Relaxed structures: SiC

In SiC, one Si atom in 35 (site 4 of 5) was replaced by W or Re. All runs used one cell of 70 atoms, in which the atoms and the lattice relaxed.

SiC (R3m), relaxed in r2SCAN+D3(BJ):
{"group": "R3m", "cell": {"a": 3.068, "c": 37.651}, "sites": [["C", "3a", 0, 0, 0.2165], ["C", "3a", 0, 0, 0.4165], ["C", "3a", 0, 0, 0.6832], ["C", "3a", 0, 0, 0.8166], ["C", "3a", 0, 0, 0.95], ["Si", "3a", 0, 0, 0.2666], ["Si", "3a", 0, 0, 0.4666], ["Si", "3a", 0, 0, 0.7332], ["Si", "3a", 0, 0, 0.8666], ["Si", "3a", 0, 0, 0]]}

W substituting for Si (site 4 of 5) in SiC (R3m), 1 in 35, spin-polarized, relaxed in r2SCAN:
{"group": "R3", "cell": {"a": 8.174, "c": 37.909}, "sites": [["C", "3a", 0, 0, 0.1117], ["C", "3a", 0, 0, 0.2454], ["C", "3a", 0, 0, 0.3789], ["C", "3a", 0, 0, 0.6451], ["C", "3a", 0, 0, 0.841], ["C", "9b", 0.0469, 0.809, 0.5117], ["C", "9b", 0.0479, 0.808, 0.7779], ["C", "9b", 0.0483, 0.81, 0.0451], ["C", "9b", 0.0499, 0.8119, 0.3123], ["C", "9b", 0.0515, 0.7966, 0.9131], ["C", "9b", 0.1405, 0.4301, 0.2452], ["C", "9b", 0.1424, 0.4285, 0.1118], ["C", "9b", 0.1428, 0.4289, 0.3786], ["C", "9b", 0.1431, 0.4287, 0.845], ["C", "9b", 0.1433, 0.4287, 0.6452], ["Si", "3a", 0, 0, 0.1617], ["Si", "3a", 0, 0, 0.2955], ["Si", "3a", 0, 0, 0.4288], ["Si", "3a", 0, 0, 0.6952], ["Si", "9b", 0.0432, 0.8089, 0.5618], ["Si", "9b", 0.048, 0.808, 0.8277], ["Si", "9b", 0.0485, 0.8105, 0.3622], ["Si", "9b", 0.0485, 0.8073, 0.9627], ["Si", "9b", 0.0486, 0.8105, 0.095], ["Si", "9b", 0.1422, 0.429, 0.2953], ["Si", "9b", 0.1423, 0.4286, 0.1618], ["Si", "9b", 0.1429, 0.4287, 0.4285], ["Si", "9b", 0.143, 0.4283, 0.6952], ["Si", "9b", 0.1434, 0.432, 0.8952], ["W", "3a", 0, 0, 0.8948]]}

W substituting for Si (site 4 of 5) in SiC (R3m), 1 in 35, spin-polarized, relaxed in PBEsol:
{"group": "R3", "cell": {"a": 8.172, "c": 37.892}, "sites": [["C", "3a", 0, 0, 0.1925], ["C", "3a", 0, 0, 0.326], ["C", "3a", 0, 0, 0.4597], ["C", "3a", 0, 0, 0.7302], ["C", "3a", 0, 0, 0.9264], ["C", "9b", 0.0441, 0.2366, 0.9929], ["C", "9b", 0.0472, 0.2381, 0.1263], ["C", "9b", 0.0473, 0.2377, 0.8595], ["C", "9b", 0.0476, 0.2378, 0.3931], ["C", "9b", 0.048, 0.2381, 0.5929], ["C", "9b", 0.1315, 0.7179, 0.3251], ["C", "9b", 0.1414, 0.7146, 0.4602], ["C", "9b", 0.1423, 0.7134, 0.7264], ["C", "9b", 0.1433, 0.715, 0.193], ["C", "9b", 0.1451, 0.7165, 0.9259], ["Si", "3a", 0, 0, 0.1427], ["Si", "3a", 0, 0, 0.276], ["Si", "3a", 0, 0, 0.4097], ["Si", "3a", 0, 0, 0.8762], ["Si", "9b", 0.0444, 0.2348, 0.343], ["Si", "9b", 0.0467, 0.2377, 0.9429], ["Si", "9b", 0.0469, 0.238, 0.0763], ["Si", "9b", 0.0475, 0.2379, 0.8096], ["Si", "9b", 0.0481, 0.2385, 0.5428], ["Si", "9b", 0.141, 0.7148, 0.4104], ["Si", "9b", 0.1411, 0.7151, 0.2754], ["Si", "9b", 0.1426, 0.7104, 0.6763], ["Si", "9b", 0.1438, 0.7151, 0.8759], ["Si", "9b", 0.1438, 0.7153, 0.1431], ["W", "3a", 0, 0, 0.6768]]}

W substituting for Si (site 4 of 5) in SiC (R3m), 1 in 35, spin-polarized, relaxed in r2SCAN+D3(BJ):
{"group": "R3", "cell": {"a": 8.147, "c": 37.785}, "sites": [["C", "3a", 0, 0, 0.0692], ["C", "3a", 0, 0, 0.3353], ["C", "3a", 0, 0, 0.4689], ["C", "3a", 0, 0, 0.6026], ["C", "3a", 0, 0, 0.8733], ["C", "9b", 0.0436, 0.2365, 0.1357], ["C", "9b", 0.0472, 0.2381, 0.2691], ["C", "9b", 0.0472, 0.2377, 0.0023], ["C", "9b", 0.0477, 0.2379, 0.536], ["C", "9b", 0.048, 0.238, 0.7358], ["C", "9b", 0.1298, 0.7183, 0.4678], ["C", "9b", 0.1413, 0.7146, 0.6031], ["C", "9b", 0.1423, 0.7135, 0.8693], ["C", "9b", 0.1433, 0.715, 0.3359], ["C", "9b", 0.1452, 0.7166, 0.0687], ["Si", "3a", 0, 0, 0.0191], ["Si", "3a", 0, 0, 0.2855], ["Si", "3a", 0, 0, 0.4188], ["Si", "3a", 0, 0, 0.5526], ["Si", "9b", 0.0447, 0.2346, 0.4858], ["Si", "9b", 0.0465, 0.2377, 0.0857], ["Si", "9b", 0.047, 0.2381, 0.2192], ["Si", "9b", 0.0475, 0.2379, 0.9525], ["Si", "9b", 0.0481, 0.2384, 0.6857], ["Si", "9b", 0.1407, 0.7152, 0.4183], ["Si", "9b", 0.1413, 0.7147, 0.5533], ["Si", "9b", 0.1422, 0.7098, 0.8191], ["Si", "9b", 0.1438, 0.7153, 0.286], ["Si", "9b", 0.1439, 0.7151, 0.0188], ["W", "3a", 0, 0, 0.8195]]}

Re substituting for Si (site 4 of 5) in SiC (R3m), 1 in 35, spin-polarized, relaxed in r2SCAN:
{"group": "R3", "cell": {"a": 8.169, "c": 37.89}, "sites": [["C", "3a", 0, 0, 0.0736], ["C", "3a", 0, 0, 0.27], ["C", "3a", 0, 0, 0.5403], ["C", "3a", 0, 0, 0.674], ["C", "3a", 0, 0, 0.8074], ["C", "9b", 0.0468, 0.8091, 0.9402], ["C", "9b", 0.0479, 0.8083, 0.2065], ["C", "9b", 0.0483, 0.8099, 0.4737], ["C", "9b", 0.0496, 0.8116, 0.7407], ["C", "9b", 0.0507, 0.8, 0.3415], ["C", "9b", 0.141, 0.4298, 0.6738], ["C", "9b", 0.1425, 0.4286, 0.5404], ["C", "9b", 0.1429, 0.4289, 0.8072], ["C", "9b", 0.1431, 0.4288, 0.2736], ["C", "9b", 0.1432, 0.4286, 0.0738], ["Re", "3a", 0, 0, 0.3232], ["Si", "3a", 0, 0, 0.1238], ["Si", "3a", 0, 0, 0.5903], ["Si", "3a", 0, 0, 0.724], ["Si", "3a", 0, 0, 0.8573], ["Si", "9b", 0.0442, 0.8098, 0.9904], ["Si", "9b", 0.048, 0.808, 0.2564], ["Si", "9b", 0.0482, 0.8079, 0.3912], ["Si", "9b", 0.0483, 0.8103, 0.7907], ["Si", "9b", 0.0485, 0.8104, 0.5236], ["Si", "9b", 0.1423, 0.4289, 0.7238], ["Si", "9b", 0.1423, 0.4286, 0.5903], ["Si", "9b", 0.1429, 0.4282, 0.1238], ["Si", "9b", 0.1429, 0.4287, 0.8571], ["Si", "9b", 0.143, 0.4317, 0.3237]]}

Re substituting for Si (site 4 of 5) in SiC (R3m), 1 in 35, spin-polarized, relaxed in PBEsol:
{"group": "R3", "cell": {"a": 8.168, "c": 37.876}, "sites": [["C", "3a", 0, 0, 0.1926], ["C", "3a", 0, 0, 0.326], ["C", "3a", 0, 0, 0.4597], ["C", "3a", 0, 0, 0.7298], ["C", "3a", 0, 0, 0.9264], ["C", "9b", 0.0448, 0.237, 0.9928], ["C", "9b", 0.0472, 0.2381, 0.1263], ["C", "9b", 0.0474, 0.2378, 0.8595], ["C", "9b", 0.0476, 0.2378, 0.3931], ["C", "9b", 0.0479, 0.2382, 0.5929], ["C", "9b", 0.1346, 0.717, 0.3253], ["C", "9b", 0.1416, 0.7146, 0.4601], ["C", "9b", 0.1424, 0.7133, 0.7264], ["C", "9b", 0.1432, 0.7149, 0.193], ["C", "9b", 0.1448, 0.7163, 0.926], ["Re", "3a", 0, 0, 0.677], ["Si", "3a", 0, 0, 0.1427], ["Si", "3a", 0, 0, 0.276], ["Si", "3a", 0, 0, 0.4097], ["Si", "3a", 0, 0, 0.8762], ["Si", "9b", 0.0444, 0.2351, 0.343], ["Si", "9b", 0.0468, 0.2377, 0.9429], ["Si", "9b", 0.0469, 0.238, 0.0763], ["Si", "9b", 0.0476, 0.2379, 0.8095], ["Si", "9b", 0.0481, 0.2386, 0.5428], ["Si", "9b", 0.1411, 0.7147, 0.4102], ["Si", "9b", 0.1416, 0.7148, 0.2754], ["Si", "9b", 0.1434, 0.7112, 0.6764], ["Si", "9b", 0.1436, 0.715, 0.876], ["Si", "9b", 0.1438, 0.7152, 0.1431]]}

Re substituting for Si (site 4 of 5) in SiC (R3m), 1 in 35, spin-polarized, relaxed in r2SCAN+D3(BJ):
{"group": "R3", "cell": {"a": 8.143, "c": 37.766}, "sites": [["C", "3a", 0, 0, 0.0692], ["C", "3a", 0, 0, 0.3354], ["C", "3a", 0, 0, 0.4688], ["C", "3a", 0, 0, 0.6026], ["C", "3a", 0, 0, 0.8729], ["C", "9b", 0.0445, 0.2369, 0.1357], ["C", "9b", 0.0472, 0.2381, 0.2691], ["C", "9b", 0.0473, 0.2378, 0.0023], ["C", "9b", 0.0476, 0.2379, 0.536], ["C", "9b", 0.0479, 0.2381, 0.7358], ["C", "9b", 0.1332, 0.7174, 0.468], ["C", "9b", 0.1416, 0.7146, 0.603], ["C", "9b", 0.1424, 0.7135, 0.8693], ["C", "9b", 0.1433, 0.7149, 0.3358], ["C", "9b", 0.1449, 0.7164, 0.0688], ["Re", "3a", 0, 0, 0.8197], ["Si", "3a", 0, 0, 0.0191], ["Si", "3a", 0, 0, 0.2856], ["Si", "3a", 0, 0, 0.4189], ["Si", "3a", 0, 0, 0.5526], ["Si", "9b", 0.0446, 0.235, 0.4858], ["Si", "9b", 0.0467, 0.2377, 0.0857], ["Si", "9b", 0.047, 0.2381, 0.2192], ["Si", "9b", 0.0475, 0.2379, 0.9524], ["Si", "9b", 0.048, 0.2385, 0.6857], ["Si", "9b", 0.1412, 0.7149, 0.4183], ["Si", "9b", 0.1413, 0.7147, 0.5532], ["Si", "9b", 0.1431, 0.7108, 0.8192], ["Si", "9b", 0.1437, 0.715, 0.0188], ["Si", "9b", 0.1437, 0.7152, 0.2859]]}
